Relaxed structures: Fe4ZnGaC2

One point defect at a time was put into Fe4ZnGaC2: Zn vacancy; Fe-on-Zn antisite. The perfect cell has 32 atoms. Its lattice was held, and the atoms relaxed.

Fe4ZnGaC2 (P-6m2), spin-polarized, relaxed in PBEsol (VASP):
{"group": "P-6m2", "cell": {"a": 2.805, "c": 12.084}, "sites": [["C", "2i", "2/3", "1/3", 0.252], ["Fe", "2g", 0, 0, 0.3352], ["Fe", "2h", "1/3", "2/3", 0.1694], ["Ga", "1d", "1/3", "2/3", 0.5], ["Zn", "1a", 0, 0, 0]]}

A neutral Zn vacancy in Fe4ZnGaC2 (P-6m2), 32-atom cell, spin-polarized, relaxed in PBEsol (VASP):
{"group": "P-6m2", "cell": {"a": 5.61, "c": 12.084}, "sites": [["C", "2g", 0, 0, 0.2528], ["C", "6n", 0.5004, 0.0007, 0.2473], ["Fe", "2h", "1/3", "2/3", 0.168], ["Fe", "2i", "2/3", "1/3", 0.3313], ["Fe", "6n", 0.1685, 0.337, 0.336], ["Fe", "6n", 0.3253, 0.1627, 0.1688], ["Ga", "1d", "1/3", "2/3", 0.5], ["Ga", "3k", 0.3369, 0.1685, 0.5], ["Zn", "3j", 0.168, 0.3359, 0]]}

A neutral Fe-on-Zn antisite in Fe4ZnGaC2 (P-6m2), 32-atom cell, spin-polarized, relaxed in PBEsol (VASP):
{"group": "P-6m2", "cell": {"a": 5.61, "c": 12.084}, "sites": [["C", "2h", "1/3", "2/3", 0.251], ["C", "6n", 0.3336, 0.1668, 0.2524], ["Fe", "1a", 0, 0, 0], ["Fe", "2g", 0, 0, 0.3355], ["Fe", "2i", "2/3", "1/3", 0.1689], ["Fe", "6n", 0.0011, 0.5005, 0.3347], ["Fe", "6n", 0.1646, 0.3293, 0.1685], ["Ga", "1f", "2/3", "1/3", 0.5], ["Ga", "3k", 0.1669, 0.3338, 0.5], ["Zn", "3j", 0.0017, 0.5008, 0]]}
